Relaxed structures: SeOF2

In SeOF2, every F atom was replaced by H or Cl. Each began in the structure of SeOF2, and the atoms and the lattice relaxed within its symmetry.

SeOF2 (P21/m), relaxed in r2SCAN+D3(BJ) (our DFT code) (doubtful):
{"group": "P2_1/m", "cell": {"a": 4.062, "b": 7.256, "c": 4.529, "beta": 109.54}, "sites": [["F", "4f", 0.3191, 0.578, 0.1892], ["O", "2e", 0.0622, 0.75, 0.5679], ["Se", "2e", 0.0184, 0.75, 0.2068]]}

SeOF2 (P21/m), relaxed in rVV10 (our DFT code):
{"group": "P2_1/m", "cell": {"a": 4.036, "b": 7.225, "c": 4.561, "beta": 109.06}, "sites": [["F", "4f", 0.3239, 0.572, 0.186], ["O", "2e", 0.0513, 0.75, 0.5678], ["Se", "2e", 0.0097, 0.75, 0.2042]]}

SeOF2 (P21/m), relaxed in vdW-DF3-opt2 (Quantum ESPRESSO):
{"group": "P2_1/m", "cell": {"a": 4.075, "b": 7.25, "c": 4.572, "beta": 108.74}, "sites": [["F", "4f", 0.3222, 0.5749, 0.1896], ["O", "2e", 0.0567, 0.75, 0.5683], ["Se", "2e", 0.0206, 0.75, 0.21]]}

SeOF2 (P21/m), relaxed in optB86b-vdW (VASP):
{"group": "P2_1/m", "cell": {"a": 4.037, "b": 7.191, "c": 4.581, "beta": 109.45}, "sites": [["F", "4f", 0.3248, 0.5726, 0.1901], ["O", "2e", 0.0606, 0.75, 0.5716], ["Se", "2e", 0.0139, 0.75, 0.2091]]}

SeOF2 (P21/m), relaxed in r2SCAN+rVV10 (VASP):
{"group": "P2_1/m", "cell": {"a": 3.974, "b": 7.081, "c": 4.501, "beta": 110.28}, "sites": [["F", "4f", 0.3256, 0.5736, 0.1926], ["O", "2e", 0.0694, 0.75, 0.5779], ["Se", "2e", 0.0145, 0.75, 0.21]]}

SeOF2 (P21/m), relaxed in HSE06+D3 (VASP):
{"group": "P2_1/m", "cell": {"a": 4.2, "b": 7.595, "c": 4.51, "beta": 107.85}, "sites": [["F", "4f", 0.3078, 0.5858, 0.1869], ["O", "2e", 0.0414, 0.75, 0.5572], ["Se", "2e", 0.0191, 0.75, 0.2011]]}

SeOF2 (P21/m), relaxed in PBEsol+D3 (SIESTA) (doubtful: it relaxed to a cell whose proportions differ from the given one's by over 8%):
{"group": "P2_1/m", "cell": {"a": 3.749, "b": 6.735, "c": 4.564, "beta": 112.05}, "sites": [["F", "4f", 0.3423, 0.5607, 0.1947], ["O", "2e", 0.0778, 0.75, 0.5924], ["Se", "2e", 0.0135, 0.25, 0.7855]]}

SeOCl2 (P21/m), relaxed in r2SCAN+D3(BJ) (our DFT code) (doubtful):
{"group": "P2_1/m", "cell": {"a": 4.234, "b": 10.645, "c": 4.406, "beta": 93.58}, "sites": [["Cl", "4f", 0.2815, 0.592, 0.7589], ["O", "2e", 0.1274, 0.25, 0.6937], ["Se", "2e", 0.0638, 0.25, 0.3319]]}

SeOCl2 (P21/m), relaxed in rVV10 (our DFT code):
{"group": "P2_1/m", "cell": {"a": 4.033, "b": 10.831, "c": 4.373, "beta": 93.64}, "sites": [["Cl", "4f", 0.2831, 0.5896, 0.7625], ["O", "2e", 0.1539, 0.25, 0.7075], ["Se", "2e", 0.0925, 0.25, 0.3354]]}

SeOCl2 (P21/m), relaxed in vdW-DF3-opt2 (Quantum ESPRESSO):
{"group": "P2_1/m", "cell": {"a": 4.066, "b": 10.741, "c": 4.375, "beta": 93.92}, "sites": [["Cl", "4f", 0.2834, 0.5906, 0.7623], ["O", "2e", 0.1455, 0.25, 0.7042], ["Se", "2e", 0.0808, 0.25, 0.3356]]}

SeOCl2 (P21/m), relaxed in optB86b-vdW (VASP):
{"group": "P2_1/m", "cell": {"a": 4.026, "b": 10.852, "c": 4.37, "beta": 93.67}, "sites": [["Cl", "4f", 0.2808, 0.5917, 0.7612], ["O", "2e", 0.152, 0.25, 0.7059], ["Se", "2e", 0.09, 0.25, 0.3341]]}

SeOCl2 (P21/m), relaxed in r2SCAN+rVV10 (VASP):
{"group": "P2_1/m", "cell": {"a": 4.185, "b": 10.521, "c": 4.365, "beta": 93.52}, "sites": [["Cl", "4f", 0.2791, 0.5904, 0.7592], ["O", "2e", 0.1328, 0.25, 0.7007], ["Se", "2e", 0.0704, 0.25, 0.3328]]}

SeOCl2 (P21/m), relaxed in HSE06+D3 (VASP):
{"group": "P2_1/m", "cell": {"a": 4.437, "b": 10.783, "c": 4.536, "beta": 94.18}, "sites": [["Cl", "4f", 0.2435, 0.0971, 0.7153], ["O", "2e", 0.3135, 0.75, 0.8982], ["Se", "2e", 0.3277, 0.25, 0.0326]]}

SeOCl2 (P21/m), relaxed in LDA (CP2K) (doubtful: it relaxed to a cell whose proportions differ from the given one's by over 8%):
{"group": "P2_1/m", "cell": {"a": 3.745, "b": 10.698, "c": 4.205, "beta": 92.31}, "sites": [["Cl", "4f", 0.283, 0.5895, 0.7634], ["O", "2e", 0.1733, 0.25, 0.7155], ["Se", "2e", 0.1261, 0.25, 0.3309]]}
